Monoclinic ZnHgS2 from first principles

ZnHgS2 was built from CdHgS2 (P21/m) by replacing Cd by Zn.

Method
r2SCAN+rVV10: meta-GGA DFT (VASP), gave the structure
HSE06: hybrid DFT (VASP), at the r2SCAN+rVV10 geometry
rev-vdW-DF2: plane-wave DFT (VASP), relaxed for itself

Computing times, on virtual CPUs of a shared Intel Xeon server
Method | k-points | One run
r2SCAN+rVV10 (VASP) | 4×6×3 | not given
rev-vdW-DF2 (VASP) | 4×6×3 | not given
GLLB-SC (GPAW) | 4×6×3 | 1.9 min on 2 CPUs
HSE06 (VASP) | 3×4×2 | not given
HSEsol (VASP) | 3×4×2 | not given
One run is the wall time to compute the 8-atom cell from scratch, at fixed geometry with those k-points, plus any analysis of its bands, orbitals and charges, which differs between methods. Semilocal runs correct the energies, forces and stresses of HSE06 (VASP) and HSEsol (VASP) for a coarse k-mesh, and a single run's time leaves them out.

Spin-orbit coupling is left out of the properties listed below, though the crystal holds Hg. The formation energy's elemental references include the S8 molecule. The HSE06 k-mesh is coarse, which can put its gap about 0.05 eV off.

Structure
The crystal is monoclinic (P21/m). Its primitive cell in extended XYZ format, in Å:
8
Lattice="6.0662 0 0.0068 0 3.8877 0 -0.138 0 7.8703" pbc="T T T"
S 1.408 2.916 7.019
S 4.52 0.972 0.858
S 1.824 2.916 3.071
S 4.104 0.972 4.807
Zn 2.93 2.916 5.351
Zn 2.998 0.972 2.526
Hg 5.84 2.916 1.727
Hg 0.088 0.972 6.151

Zn has 4 S at 2.26 to 2.53 Å; Hg has 3 S at 2.46 to 2.50 Å.

Properties
Property | Method and value
Band gap (eV) | r2SCAN+rVV10 gives 1.12, HSE06 gives 1.78, rev-vdW-DF2 gives 0.70
Formation energy (eV/atom) | r2SCAN+rVV10 gives −0.508, rev-vdW-DF2 gives −0.431
Volume per atom (Å³) | r2SCAN+rVV10 gives 23.20, rev-vdW-DF2 gives 23.59
Harmonic-mean electron mass (m_e) | r2SCAN+rVV10 gives 0.193, HSE06 gives 0.213, rev-vdW-DF2 gives 0.163
Harmonic-mean hole mass (m_e) | r2SCAN+rVV10 gives 0.35, HSE06 gives 0.40, rev-vdW-DF2 gives 0.29

In r2SCAN+rVV10 the gap is direct; the valence edge is mainly S p. HLE16 in the program VASP disagrees on the harmonic-mean hole mass, giving 0.67 m_e.